Computed properties of Tl2Ni3Se4 (Fmmm)

The starting structure is a calculated one from the Alexandria database (agm003342443).

We optimised the atoms and lattice with plane-wave HSE06 in VASP, keeping the symmetry. We then ran LAK (VASP) on the result. For comparison we relaxed it with r2SCAN (VASP) and the machine-learned potential SevenNet-0.

Computing times, on virtual CPUs of a shared Intel Xeon server
Method | k-points | One run
HSE06 (VASP) | 3×3×3 | 10 min on 16 CPUs
r2SCAN (VASP) | 5×5×5 | 4.3 min on 4 CPUs
LAK (VASP) | 5×5×5 | 9.6 min on 2 CPUs
HSE12 (VASP) | 3×3×3 | 5.6 min on 16 CPUs
SevenNet-0 | n/a | under 1 s on 1 CPU
One run is the wall time to compute the 9-atom cell from scratch, at fixed geometry with those k-points, plus any analysis of its bands, orbitals and charges, which differs between methods. Semilocal runs correct the energies, forces and stresses of HSE06 (VASP) for a coarse k-mesh, and a single run's time leaves them out.

The properties listed below are for a state with no moment on Ni. Spin-orbit coupling is left out of the properties listed below, though the crystal holds Tl. The HSE06 k-mesh is coarse, which can put its gap about 0.05 eV off.

Orthorhombic, Fmmm (No. 69), with a = 6.051 Å, b = 10.488 Å, c = 13.285 Å
Ni 4a (0, 0, 0), 8e (1/4, 1/4, 0)
Se 16m (0, 0.1656, 0.1154)
Tl 8i (0, 0, 0.3528)

Property | Method and value
Band gap (eV) | HSE06 gives 0.93, r2SCAN gives 0.25, LAK gives 0.41
Formation energy (eV/atom) | HSE06 gives −0.503, r2SCAN gives −0.385, SevenNet-0 gives −0.327
Volume per atom (Å³) | HSE06 gives 23.42, r2SCAN gives 22.61, SevenNet-0 gives 21.91
Highest TO phonon at Γ (cm⁻¹) | SevenNet-0 gives 269

In HSE06 the valence edge is mainly Se p and Ni d; the conduction edge is mainly Ni d. The hybrid HSE12 in the program VASP disagrees on the band gap, giving 1.23 eV. Local-orbital optB88-vdW in the program SIESTA disagrees on the band gap, giving 0.00 eV.

At 0 K, BEEF-vdW in the program VASP finds no imaginary vibration at the zone centre, though SevenNet-0 finds a vibration that is very soft or unstable.